Sr5P3O12 (P-1)

Sr5P3O12 was modelled from Sr5Sb3O12 (P-1; itself made from Sr5Bi3O12 by substitution) by replacing Sb by P.

Method
PBE: plane-wave DFT (VASP), gave the structure
SevenNet-0: machine-learned potential, relaxed for itself

Computing times, on virtual CPUs of a shared server
Method | k-points | One run
PBE (VASP) | 5×5×4 | 3.2 min on 4 CPUs
TPSS (VASP) | 5×5×4 | 5.9 min on 8 CPUs
SevenNet-0 | n/a | under 1 s on 1 CPU
One run is the wall time to compute the 20-atom cell from scratch, at fixed geometry with those k-points, plus any analysis of its bands, orbitals and charges, which differs between methods.

A machine-learned potential finds that this structure, once disturbed, distorts and gains at least 266 meV per atom. The density of states is a broadened average over interpolated bands, and can be 20% or more from the value at the Fermi level itself. The formation energy's elemental references include orthorhombic P.

Structure
data_Sr5P3O12
_symmetry_space_group_name_H-M 'P-1'
_symmetry_Int_Tables_number 2
_cell_length_a 5.587
_cell_length_b 5.601
_cell_length_c 8.036
_cell_angle_alpha 89.56
_cell_angle_beta 89.59
_cell_angle_gamma 88.97
loop_
_atom_site_label
_atom_site_fract_x
_atom_site_fract_y
_atom_site_fract_z
O1 0.0001 0.9795 0.2928
O2 0.2068 0.2156 0.487
O3 0.3444 0.2517 0.0101
O4 0.7237 0.2672 0.4849
O5 0.7501 0.3433 0.0092
O6 0.4944 0.5243 0.2884
Sr1 0 0 0
Sr2 0.4997 0.0004 0.2697
Sr3 0.0006 0.501 0.2682
P1 0.5 0.5 0.5
P2 0.5 0.5 0
P3 0 0 0.5

Properties
Property | Method and value
Formation energy (eV/atom) | PBE gives −2.302, SevenNet-0 gives −2.329
Volume per atom (Å³) | PBE gives 12.57, SevenNet-0 gives 13.04
Bulk modulus (GPa) | SevenNet-0 gives 65
Density of states within 0.4 eV of E_F (states/eV per atom) | PBE gives 0.10

It has no band gap in PBE, and the states at the Fermi level are mainly O p and P s.

Stability
At 0 K, SevenNet-0 finds it unstable, with imaginary vibration at the zone centre (down to 168i cm⁻¹). Local-orbital PBEsol in the program SIESTA relaxes the crystal into a higher symmetry, or very nearly so.